Relaxed structures: Mn3Fe3Ni4

Films of Mn3Fe3Ni4 with (110) faces were cut to different thicknesses. Each has the bulk's composition, and bare surfaces. Indices refer to the conventional cell of the ordered crystal (P4/mmm). The in-plane lattice was held at the bulk's, and all atoms relaxed.

The (110) surface of Mn3Fe3Ni4 (P4/mmm), 3.5 Å film, spin-polarized, relaxed in PBEsol:
20
Lattice="17.6969 0 0 0 3.4505 0 0 0 14.7252" pbc="T T F"
Mn 1.991 1.725 6.341
Mn 8.848 1.725 6.28
Mn 15.706 1.725 6.341
Ni 3.721 0 6.544
Ni 7.148 0 6.538
Ni 10.549 0 6.538
Ni 13.976 0 6.544
Fe 5.441 1.725 6.462
Fe 12.256 1.725 6.462
Fe 0 0 6.618
Fe 0 1.725 8.107
Ni 3.721 1.725 8.181
Ni 7.148 1.725 8.187
Ni 10.549 1.725 8.187
Ni 13.976 1.725 8.181
Fe 5.441 0 8.263
Fe 12.256 0 8.263
Mn 1.991 0 8.385
Mn 8.848 0 8.445
Mn 15.706 0 8.385

The (110) surface of Mn3Fe3Ni4 (P4/mmm), 5.2 Å film, spin-polarized, relaxed in PBEsol:
30
Lattice="17.6969 0 0 0 3.4505 0 0 0 16.4505" pbc="T T F"
Mn 1.981 1.725 6.231
Mn 8.848 1.725 6.152
Mn 15.716 1.725 6.231
Ni 3.713 0 6.484
Ni 7.1 0 6.47
Ni 10.597 0 6.47
Ni 13.984 0 6.484
Fe 5.406 1.725 6.467
Fe 12.291 1.725 6.467
Fe 0 0 6.644
Mn 1.922 0 8.225
Fe 5.413 0 8.225
Mn 8.848 0 8.225
Fe 12.284 0 8.225
Mn 15.775 0 8.225
Fe 0 1.725 8.225
Ni 3.627 1.725 8.225
Ni 7.177 1.725 8.225
Ni 10.52 1.725 8.225
Ni 14.07 1.725 8.225
Fe 0 0 9.807
Ni 3.713 0 9.967
Ni 7.1 0 9.98
Ni 10.597 0 9.98
Ni 13.984 0 9.967
Fe 5.406 1.725 9.983
Fe 12.291 1.725 9.983
Mn 1.981 1.725 10.219
Mn 15.716 1.725 10.219
Mn 8.848 1.725 10.299

The (110) surface of Mn3Fe3Ni4 (P4/mmm), 6.9 Å film, spin-polarized, relaxed in PBEsol:
40
Lattice="17.6969 0 0 0 3.4505 0 0 0 18.1757" pbc="T T F"
Mn 8.848 1.725 6.071
Mn 1.81 1.725 6.418
Mn 15.887 1.725 6.418
Ni 7.038 0 6.457
Ni 10.659 0 6.457
Fe 5.283 1.725 6.487
Fe 12.414 1.725 6.487
Fe 0 0 6.625
Ni 3.545 0 6.57
Ni 14.152 0 6.57
Mn 8.848 0 8.097
Fe 5.355 0 8.215
Fe 12.342 0 8.215
Ni 3.542 1.725 8.242
Ni 7.125 1.725 8.184
Ni 10.572 1.725 8.184
Ni 14.155 1.725 8.242
Mn 1.738 0 8.329
Mn 15.959 0 8.329
Fe 0 1.725 8.264
Mn 1.738 1.725 9.847
Mn 15.959 1.725 9.847
Fe 0 0 9.911
Ni 3.542 0 9.933
Ni 14.155 0 9.933
Ni 7.125 0 9.992
Ni 10.572 0 9.992
Fe 5.355 1.725 9.961
Fe 12.342 1.725 9.961
Mn 8.848 1.725 10.079
Fe 0 1.725 11.551
Ni 3.545 1.725 11.606
Ni 14.152 1.725 11.606
Fe 5.283 0 11.688
Fe 12.414 0 11.688
Ni 7.038 1.725 11.719
Ni 10.659 1.725 11.719
Mn 1.81 0 11.757
Mn 15.887 0 11.757
Mn 8.848 0 12.105
